Relaxed structures: MgV4GaC2

One point defect at a time was put into MgV4GaC2: C vacancy; Ga-on-Mg antisite. The perfect cell has 32 atoms. Its lattice was held, and the atoms relaxed.

MgV4GaC2 (P-6m2), relaxed in PBEsol:
{"group": "P-6m2", "cell": {"a": 2.921, "c": 13.291}, "sites": [["C", "2h", "1/3", "2/3", 0.2607], ["Ga", "1f", "2/3", "1/3", 0.5], ["Mg", "1a", 0, 0, 0], ["V", "2g", 0, 0, 0.3432], ["V", "2i", "2/3", "1/3", 0.1819]]}

MgV4GaC2 (P-6m2), relaxed in r2SCAN+SOC:
{"group": "P-6m2", "cell": {"a": 2.935, "c": 13.388}, "sites": [["C", "2i", "2/3", "1/3", 0.2607], ["Ga", "1d", "1/3", "2/3", 0.5], ["Mg", "1a", 0, 0, 0], ["V", "2g", 0, 0, 0.3435], ["V", "2h", "1/3", "2/3", 0.182]]}

A neutral C vacancy in MgV4GaC2 (P-6m2), 32-atom cell, relaxed in r2SCAN:
{"group": "P3m1", "cell": {"a": 5.869, "c": 13.389}, "sites": [["C", "1b", "1/3", "2/3", 0.7388], ["C", "3d", 0.3321, 0.166, 0.2597], ["C", "3d", 0.333, 0.1665, 0.7393], ["Ga", "1c", "2/3", "1/3", 0.4969], ["Ga", "3d", 0.1663, 0.3325, 0.4997], ["Mg", "1a", 0, 0, 0.0044], ["Mg", "3d", 0.5001, 0.0002, 0.9995], ["V", "1a", 0, 0, 0.3409], ["V", "1a", 0, 0, 0.6566], ["V", "1c", "2/3", "1/3", 0.1839], ["V", "1c", "2/3", "1/3", 0.818], ["V", "3d", 0.0052, 0.5026, 0.3432], ["V", "3d", 0.1668, 0.3336, 0.8182], ["V", "3d", 0.1775, 0.3549, 0.1845], ["V", "3d", 0.5004, 0.0008, 0.6559]]}

A neutral C vacancy in MgV4GaC2 (P-6m2), 32-atom cell, relaxed in PBEsol:
{"group": "P3m1", "cell": {"a": 5.843, "c": 13.291}, "sites": [["C", "1a", 0, 0, 0.739], ["C", "3d", 0.5002, 0.0003, 0.7393], ["C", "3d", 0.5007, 0.0013, 0.2597], ["Ga", "1b", "1/3", "2/3", 0.4978], ["Ga", "3d", 0.3334, 0.1667, 0.4997], ["Mg", "1c", "2/3", "1/3", 0.0042], ["Mg", "3d", 0.1667, 0.3334, 0.9995], ["V", "1b", "1/3", "2/3", 0.1835], ["V", "1b", "1/3", "2/3", 0.8178], ["V", "1c", "2/3", "1/3", 0.3411], ["V", "1c", "2/3", "1/3", 0.6571], ["V", "3d", 0.1654, 0.3307, 0.3433], ["V", "3d", 0.1668, 0.3337, 0.6564], ["V", "3d", 0.3151, 0.1576, 0.1834], ["V", "3d", 0.3331, 0.1665, 0.8183]]}

A neutral C vacancy in MgV4GaC2 (P-6m2), 32-atom cell, relaxed in r2SCAN+SOC:
{"group": "P3m1", "cell": {"a": 5.869, "c": 13.388}, "sites": [["C", "1a", 0, 0, 0.7388], ["C", "3d", 0.5001, 0.0003, 0.7392], ["C", "3d", 0.5006, 0.0013, 0.2597], ["Ga", "1b", "1/3", "2/3", 0.4969], ["Ga", "3d", 0.3341, 0.1671, 0.4997], ["Mg", "1c", "2/3", "1/3", 0.0045], ["Mg", "3d", 0.1668, 0.3336, 0.9995], ["V", "1b", "1/3", "2/3", 0.1839], ["V", "1b", "1/3", "2/3", 0.818], ["V", "1c", "2/3", "1/3", 0.3408], ["V", "1c", "2/3", "1/3", 0.6565], ["V", "3d", 0.1642, 0.3285, 0.3432], ["V", "3d", 0.167, 0.3341, 0.6559], ["V", "3d", 0.3115, 0.1557, 0.1846], ["V", "3d", 0.3332, 0.1666, 0.8182]]}

A neutral Ga-on-Mg antisite in MgV4GaC2 (P-6m2), 32-atom cell, relaxed in r2SCAN:
{"group": "P-6m2", "cell": {"a": 5.869, "c": 13.389}, "sites": [["C", "2h", "1/3", "2/3", 0.2577], ["C", "6n", 0.332, 0.166, 0.2585], ["Ga", "1a", 0, 0, 0], ["Ga", "1f", "2/3", "1/3", 0.5], ["Ga", "3k", 0.1673, 0.3346, 0.5], ["Mg", "3j", 0.501, 0.0021, 0], ["V", "2g", 0, 0, 0.3416], ["V", "2i", "2/3", "1/3", 0.1815], ["V", "6n", 0.0013, 0.5007, 0.3412], ["V", "6n", 0.1657, 0.3314, 0.1779]]}

A neutral Ga-on-Mg antisite in MgV4GaC2 (P-6m2), 32-atom cell, relaxed in PBEsol:
{"group": "P-6m2", "cell": {"a": 5.843, "c": 13.291}, "sites": [["C", "2h", "1/3", "2/3", 0.2575], ["C", "6n", 0.3321, 0.1661, 0.2585], ["Ga", "1a", 0, 0, 0], ["Ga", "1f", "2/3", "1/3", 0.5], ["Ga", "3k", 0.1673, 0.3346, 0.5], ["Mg", "3j", 0.501, 0.002, 0], ["V", "2g", 0, 0, 0.3413], ["V", "2i", "2/3", "1/3", 0.1812], ["V", "6n", 0.0013, 0.5007, 0.3409], ["V", "6n", 0.1656, 0.3311, 0.1778]]}

A neutral Ga-on-Mg antisite in MgV4GaC2 (P-6m2), 32-atom cell, relaxed in r2SCAN+SOC:
{"group": "P-6m2", "cell": {"a": 5.869, "c": 13.388}, "sites": [["C", "2h", "1/3", "2/3", 0.2577], ["C", "6n", 0.332, 0.166, 0.2585], ["Ga", "1a", 0, 0, 0], ["Ga", "1f", "2/3", "1/3", 0.5], ["Ga", "3k", 0.1673, 0.3345, 0.5], ["Mg", "3j", 0.501, 0.0021, 0], ["V", "2g", 0, 0, 0.3416], ["V", "2i", "2/3", "1/3", 0.1815], ["V", "6n", 0.0013, 0.5007, 0.3413], ["V", "6n", 0.1657, 0.3314, 0.1778]]}
